Zr3Fe4Si4 (Immm)

The starting structure is that of Zr3Cu4Si4 (Immm), with Cu replaced by Fe.

VASP relaxed the atoms and the lattice in PBE, with PBE PAW potentials (Si, Fe_pv, Zr_sv), a 520 eV cutoff, Gaussian smearing of 0.1 eV and 7×4×2 k-points along the computed cell's own vectors. The spins are collinear and spin–orbit coupling is left out, so no moment has an orbital part. An atom's moment is the part within a sphere round it, so the atoms' moments needn't add up to the cell's. In a test, such moments on V to Ni lay typically 0.2 to 0.4 μB from measured ordered moments. In a test, a search of spin orders like the one below ended with antiparallel spins for three in four known antiferromagnets, and with parallel ones for seven in eight ferromagnets.

Computing times, on virtual CPUs of a shared server
Method | k-points | Work | Runs | Total CPU time
PBE (VASP) | 7×4×2 | 1 cell of 22 atoms, relaxed | 9 | 7.1 h
A total includes any relaxation, mostly from another method's geometry, and further runs for band edges, spin states, other properties or references, whose cells and meshes can differ.

The PBE formation energy is against the pure elements, each relaxed by the same method, and has no fitted corrections. In a test on known compounds, such values lay typically 0.05 eV per atom from measured enthalpies, and over 0.18 in one case of ten. It doesn't show whether the crystal is stable against other compounds.

The crystal is orthorhombic (Immm). Its 22-atom cell in JSON:
{"lattice_angstrom": [[-3.8439, 0.0, 0.0], [0.0, 6.4788, 0.0], [0.0, 0.0, -12.7364]], "species": ["Si", "Si", "Si", "Si", "Si", "Si", "Si", "Si", "Fe", "Fe", "Fe", "Fe", "Fe", "Fe", "Fe", "Fe", "Zr", "Zr", "Zr", "Zr", "Zr", "Zr"], "fractional": [[0.5, 0.8065, 0.0], [0.5, 0.1935, 0.0], [0.0, 0.5, 0.2184], [0.5, 0.0, 0.2816], [0.0, 0.3065, 0.5], [0.0, 0.6935, 0.5], [0.5, 0.0, 0.7184], [0.0, 0.5, 0.7816], [0.5, 0.6913, 0.176], [0.0, 0.1913, 0.324], [0.5, 0.3087, 0.176], [0.0, 0.8087, 0.324], [0.0, 0.1913, 0.676], [0.5, 0.6913, 0.824], [0.0, 0.8087, 0.676], [0.5, 0.3087, 0.824], [0.0, 0.0, 0.1263], [0.5, 0.5, 0.3737], [0.0, 0.5, 0.0], [0.5, 0.5, 0.6263], [0.0, 0.0, 0.8737], [0.5, 0.0, 0.5]]}

Spin moments in μB, in the same order of atoms:
PBE: 0.00 0.00 −0.04 −0.04 0.00 0.00 0.04 0.04 1.07 1.07 1.07 1.07 −1.07 −1.07 −1.07 −1.07 −0.09 −0.09 0.00 0.09 0.09 0.00

Net spin moment of the 22-atom cell: PBE gives 0.00 μB
Formation energy: PBE gives −0.698 eV/atom
Volume: PBE gives 14.42 Å³ per atom

In PBE the state given has antiparallel spins that cancel, and no gap or one of under 0.1 eV. Its spins started with sizes of 3 μB on Fe. The cell was doubled to hold this order. The crystal was first relaxed from a start with parallel spins, and two other patterns of signs were then tried at that geometry. The lower lay 2 meV per atom of Fe below the first state, so it was relaxed in its turn and is the one given. The first had parallel spins, with a net moment of 7.91 μB for this cell. So small a difference leaves the true order open. The relaxation kept the symmetry of the atoms and their starting spins. Any distortions of under 0.02 Å were then averaged out.